Ti6Ga2S (Fm-3m)

Ti6Ga2S was built from Ti6Ga2O (Fm-3m) by replacing O by S.

Structure relaxed by r2SCAN in our DFT code. Relaxed separately: the hybrid HSE06 (our DFT code), PBEsol (our DFT code) and the hybrid HISS+SOC (our DFT code).

Computing times, on virtual CPUs of a shared AMD EPYC server
Method | k-points | One run
r2SCAN (our DFT code) | 7×7×7 | 24 s on 1 CPU
PBEsol (our DFT code) | 7×7×7 | 16 s on 1 CPU
rSCAN (GPAW) | 7×7×7 | not given
HSE06 (our DFT code) | 7×7×7 | 33 s on 8 CPUs
HISS+SOC (our DFT code) | 3×3×3 | 3.1 min on 2 CPUs
PBEsol+DMFT (w2dynamics) | 10×10×10 | not given
One run is the wall time to compute the 9-atom cell from scratch, at fixed geometry with those k-points, plus any analysis of its bands, orbitals and charges, which differs between methods. Semilocal runs correct the energies, forces and stresses of HISS+SOC (our DFT code) for a coarse k-mesh, and a single run's time leaves them out. DMFT's k-points and times are for primitive cells, which can have fewer atoms, and one run covers its bands and all the iterations of its loop.

The formation energy's elemental references include the S8 molecule. HISS is a doubly range-separated hybrid on PBE, with exact exchange only at middle range.

Cubic, Fm-3m (No. 225), with a = 8.443 Å
S 4a (0, 0, 0)
Ti 24e (0, 0, 0.272)
Ga 8c (1/4, 1/4, 1/4)

At 0 K, PBEsol finds no imaginary vibration at the zone centre, though the machine-learned potential MACE-MPA-0 finds it unstable, with imaginary vibration in a supercell of 72 atoms (down to 62i cm⁻¹).

Band gap (eV): r2SCAN gives 0.14, HSE06 gives 0.07, PBEsol gives 0.12, HISS+SOC gives 0.03
Formation energy (eV/atom): r2SCAN gives −0.573, HSE06 gives −0.581, PBEsol gives −0.561
Volume per atom (Å³): r2SCAN gives 16.72, HSE06 gives 16.59, PBEsol gives 16.29, HISS+SOC gives 16.40
Bulk modulus (GPa): r2SCAN gives 122, HSE06 gives 127, PBEsol gives 125
Shear modulus (GPa): r2SCAN gives 51, HSE06 gives 61, PBEsol gives 48
Debye temperature from elasticity (K): r2SCAN gives 414, HSE06 gives 449, PBEsol gives 399
Highest TO phonon at Γ (cm⁻¹): HSE06 gives 496, PBEsol gives 507

The r2SCAN gap is so narrow that the bands may be crossed or inverted. Dynamical mean-field theory (PBEsol+DMFT in w2dynamics; U = 4.6 eV and J = 0.57 eV on Ti d; a static U of 3 eV on S p) describes the paramagnet at 600 K. Such results depend on U and J, and some true Mott insulators stay metals. The paramagnet is a semimetal, or has a gap too narrow to survive at this temperature. It has no large unscreened d moment.